Relaxed structures: Sc2InN3

Biaxial strain was applied to Sc2InN3 in the (001) plane. Positive strain is tensile. The atoms and the rest of the lattice relaxed, so that the only stress is the imposed one.

Sc2InN3 (I4/mmm), relaxed in PBEsol (VASP):
{"group": "I4/mmm", "cell": {"a": 3.202, "c": 13.684}, "sites": [["In", "2a", 0, 0, 0], ["N", "2b", 0, 0, 0.5], ["N", "4e", 0, 0, 0.1716], ["Sc", "4e", 0, 0, 0.332]]}

Sc2InN3 (I4/mmm), relaxed in r2SCAN+rVV10 (VASP):
{"group": "I4/mmm", "cell": {"a": 3.216, "c": 13.722}, "sites": [["In", "2a", 0, 0, 0], ["N", "2b", 0, 0, 0.5], ["N", "4e", 0, 0, 0.171], ["Sc", "4e", 0, 0, 0.3322]]}

Sc2InN3 (I4/mmm), -0.75% biaxial strain in the (001) plane, relaxed in PBEsol (VASP):
{"group": "I4/mmm", "cell": {"a": 3.178, "c": 13.759}, "sites": [["In", "2a", 0, 0, 0], ["N", "2b", 0, 0, 0.5], ["N", "4e", 0, 0, 0.1718], ["Sc", "4e", 0, 0, 0.3318]]}

Sc2InN3 (I4/mmm), -0.75% biaxial strain in the (001) plane, relaxed in r2SCAN+rVV10 (VASP):
{"group": "I4/mmm", "cell": {"a": 3.192, "c": 13.797}, "sites": [["In", "2a", 0, 0, 0], ["N", "2b", 0, 0, 0.5], ["N", "4e", 0, 0, 0.1711], ["Sc", "4e", 0, 0, 0.3321]]}

Sc2InN3 (I4/mmm), +0.75% biaxial strain in the (001) plane, relaxed in PBEsol (VASP):
{"group": "I4/mmm", "cell": {"a": 3.226, "c": 13.61}, "sites": [["In", "2a", 0, 0, 0], ["N", "2b", 0, 0, 0.5], ["N", "4e", 0, 0, 0.1715], ["Sc", "4e", 0, 0, 0.3321]]}

Sc2InN3 (I4/mmm), +0.75% biaxial strain in the (001) plane, relaxed in r2SCAN+rVV10 (VASP):
{"group": "I4/mmm", "cell": {"a": 3.24, "c": 13.649}, "sites": [["In", "2a", 0, 0, 0], ["N", "2b", 0, 0, 0.5], ["N", "4e", 0, 0, 0.1708], ["Sc", "4e", 0, 0, 0.3324]]}

Sc2InN3 (I4/mmm), +1.5% biaxial strain in the (001) plane, relaxed in PBEsol (VASP):
{"group": "I4/mmm", "cell": {"a": 3.25, "c": 13.539}, "sites": [["In", "2a", 0, 0, 0], ["N", "2b", 0, 0, 0.5], ["N", "4e", 0, 0, 0.1714], ["Sc", "4e", 0, 0, 0.3322]]}

Sc2InN3 (I4/mmm), +1.5% biaxial strain in the (001) plane, relaxed in r2SCAN+rVV10 (VASP):
{"group": "I4/mmm", "cell": {"a": 3.264, "c": 13.578}, "sites": [["In", "2a", 0, 0, 0], ["N", "2b", 0, 0, 0.5], ["N", "4e", 0, 0, 0.1707], ["Sc", "4e", 0, 0, 0.3325]]}

Sc2InN3 (I4/mmm), +1.5% biaxial strain in the (001) plane, other dimensions held, relaxed in PBEsol (VASP):
{"group": "I4/mmm", "cell": {"a": 3.25, "c": 13.683}, "sites": [["In", "2a", 0, 0, 0], ["N", "2b", 0, 0, 0.5], ["N", "4e", 0, 0, 0.1716], ["Sc", "4e", 0, 0, 0.332]]}

Sc2InN3 (I4/mmm), +1.5% biaxial strain in the (001) plane, other dimensions held, relaxed in r2SCAN+rVV10 (VASP):
{"group": "I4/mmm", "cell": {"a": 3.264, "c": 13.724}, "sites": [["In", "2a", 0, 0, 0], ["N", "2b", 0, 0, 0.5], ["N", "4e", 0, 0, 0.1709], ["Sc", "4e", 0, 0, 0.3323]]}
